Relaxed structures: Au2PdSn

In Au2PdSn, every Pd atom was replaced by Ag or In. Each began in the structure of Au2PdSn, and the atoms and the lattice relaxed within its symmetry.

Au2PdSn (I-4m2), relaxed in TM (VASP):
{"group": "I-4m2", "cell": {"a": 4.118, "c": 8.207}, "sites": [["Au", "2a", 0, 0, 0], ["Au", "2d", 0, 0.5, 0.75], ["Pd", "2b", 0, 0, 0.5], ["Sn", "2c", 0, 0.5, 0.25]]}

Au2PdSn (I-4m2), relaxed in LDA (SIESTA):
{"group": "I-4m2", "cell": {"a": 4.095, "c": 8.184}, "sites": [["Au", "2a", 0, 0, 0], ["Au", "2d", 0, 0.5, 0.75], ["Pd", "2b", 0, 0, 0.5], ["Sn", "2c", 0, 0.5, 0.25]]}

Au2AgSn (I-4m2), relaxed in r2SCAN (our DFT code):
{"group": "I-4m2", "cell": {"a": 4.215, "c": 8.521}, "sites": [["Ag", "2b", 0, 0, 0.5], ["Au", "2a", 0, 0, 0], ["Au", "2d", 0, 0.5, 0.75], ["Sn", "2c", 0, 0.5, 0.25]]}

Au2AgSn (I-4m2), relaxed in TM (VASP):
{"group": "I-4m2", "cell": {"a": 4.173, "c": 8.412}, "sites": [["Ag", "2b", 0, 0, 0.5], ["Au", "2a", 0, 0, 0], ["Au", "2d", 0, 0.5, 0.75], ["Sn", "2c", 0, 0.5, 0.25]]}

Au2AgSn (I-4m2), relaxed in LDA (SIESTA):
{"group": "I-4m2", "cell": {"a": 4.154, "c": 8.337}, "sites": [["Ag", "2b", 0, 0, 0.5], ["Au", "2a", 0, 0, 0], ["Au", "2d", 0, 0.5, 0.75], ["Sn", "2c", 0, 0.5, 0.25]]}

Au2InSn (I-4m2), unstable to distortion according to a learned potential, relaxed in r2SCAN (our DFT code):
{"group": "I-4m2", "cell": {"a": 4.286, "c": 9.149}, "sites": [["Au", "2a", 0, 0, 0], ["Au", "2d", 0, 0.5, 0.75], ["In", "2b", 0, 0, 0.5], ["Sn", "2c", 0, 0.5, 0.25]]}

Au2InSn (I-4m2), unstable to distortion according to a learned potential, relaxed in TM (VASP):
{"group": "I-4m2", "cell": {"a": 4.268, "c": 8.885}, "sites": [["Au", "2a", 0, 0, 0], ["Au", "2d", 0, 0.5, 0.75], ["In", "2b", 0, 0, 0.5], ["Sn", "2c", 0, 0.5, 0.25]]}

Au2InSn (I-4m2), unstable to distortion according to a learned potential, relaxed in LDA (SIESTA):
{"group": "I-4m2", "cell": {"a": 4.24, "c": 8.853}, "sites": [["Au", "2a", 0, 0, 0], ["Au", "2d", 0, 0.5, 0.75], ["In", "2b", 0, 0, 0.5], ["Sn", "2c", 0, 0.5, 0.25]]}

Au2InSn (I-4m2), held on the lattice of Au2PdSn, relaxed in PBEsol (our DFT code):
{"group": "I-4m2", "cell": {"a": 4.11, "c": 8.247}, "sites": [["Au", "2a", 0, 0, 0], ["Au", "2d", 0, 0.5, 0.75], ["In", "2b", 0, 0, 0.5], ["Sn", "2c", 0, 0.5, 0.25]]}

Au2InSn (I-4m2), held on the lattice of Au2PdSn, relaxed in r2SCAN (our DFT code):
{"group": "I-4m2", "cell": {"a": 4.146, "c": 8.306}, "sites": [["Au", "2a", 0, 0, 0], ["Au", "2d", 0, 0.5, 0.75], ["In", "2b", 0, 0, 0.5], ["Sn", "2c", 0, 0.5, 0.25]]}

Au2InSn (I-4m2), held on the lattice of Au2PdSn, relaxed in TM (VASP):
{"group": "I-4m2", "cell": {"a": 4.118, "c": 8.207}, "sites": [["Au", "2a", 0, 0, 0], ["Au", "2d", 0, 0.5, 0.75], ["In", "2b", 0, 0, 0.5], ["Sn", "2c", 0, 0.5, 0.25]]}

Au2InSn (I-4m2), held on the lattice of Au2PdSn, relaxed in LDA (SIESTA):
{"group": "I-4m2", "cell": {"a": 4.095, "c": 8.184}, "sites": [["Au", "2a", 0, 0, 0], ["Au", "2d", 0, 0.5, 0.75], ["In", "2b", 0, 0, 0.5], ["Sn", "2c", 0, 0.5, 0.25]]}
